Crystal record: CdTe2O5 (C2/c)

CdTe2O5 was derived from CaSe2O5 (C2/c) by replacing Se by Te, then replacing Ca by Cd.

Method
The geometry is from PBEsol (VASP, 520 eV cutoff) under symmetry constraints. Single-point runs followed with the hybrid HSE06 (VASP). Values from the machine-learned potential SevenNet-l3i5+D3(BJ) and MS1 (VASP) follow a separate relaxation.

Computing times, on virtual CPUs of a shared Intel Xeon server
Method | k-points | One run
PBEsol (VASP) | 4×4×5 | not given
MS1 (VASP) | 4×4×5 | not given
r2SCAN (GPAW) | 4×4×5 | 24 min on 8 CPUs
r2SCANh (VASP) | 2×2×3 | not given
HSE06 (VASP) | 2×2×3 | not given
HSE06+BSE (VASP) | 4×4×5 | not given
SevenNet-l3i5+D3(BJ) | n/a | under 1 s on 1 CPU
One run is the wall time to compute the 16-atom cell from scratch, at fixed geometry with those k-points, plus any analysis of its bands, orbitals and charges, which differs between methods. The time of a method with +BSE in its name includes its semilocal bands and screening, but not the run whose gap it borrows.

Spin-orbit coupling is left out of the properties listed below, though the crystal holds Te. MS1 is a meta-GGA “made simple”, with one fitted parameter. MS1 typically makes a semiconductor's gap 0.6 eV too narrow.

Structure
Monoclinic, C2/c (No. 15), with a = 8.521 Å, b = 11.316 Å, c = 5.586 Å, β = 110.4°
O 4e (0, 0.6036, 1/4), 8f (0.160, 0.0615, 0.172), 8f (0.317, 0.2932, 0.346)
Cd 4e (0, 0.0913, 3/4)
Te 8f (0.160, 0.6286, 0.065)

Cd has 6 O at 2.24 to 2.34 Å; Te has 4 O at 1.87 to 2.28 Å.

Stability
At 0 K, SevenNet-l3i5+D3(BJ) finds no imaginary vibration in a supercell of 32 atoms.

Properties
Property | PBEsol | HSE06 | SevenNet-l3i5+D3(BJ) | MS1
Band gap (eV) | 2.07 | 3.34 | n/a | 2.50
Formation energy (eV/atom) | −1.130 | n/a | −1.114 | −1.125
Volume per atom (Å³) | 15.78 | n/a | 15.96 | 16.44
Bulk modulus (GPa) | n/a | n/a | 53 | n/a
Harmonic-mean electron mass (m_e) | 0.391 | n/a | n/a | 0.395

In PBEsol the gap is indirect; the valence edge is mainly O p; the conduction edge is mainly Te p, Cd s and O s. Excitons were added by the Bethe-Salpeter equation (HSE06+BSE, in VASP), on r2SCAN bands moved rigidly to the gap of HSE06. The equation's k-mesh and limited bands can put its refractive index 5% off, or 10% near the absorption edge. HSE06's gap is often 1 to 3 eV too narrow in a wide-gap crystal, and about 1 eV in a thin film, which puts the excitons too low by as much, and an index up to 15% too high. In HSE06+BSE, the mean refractive index at 589 nm is 2.33.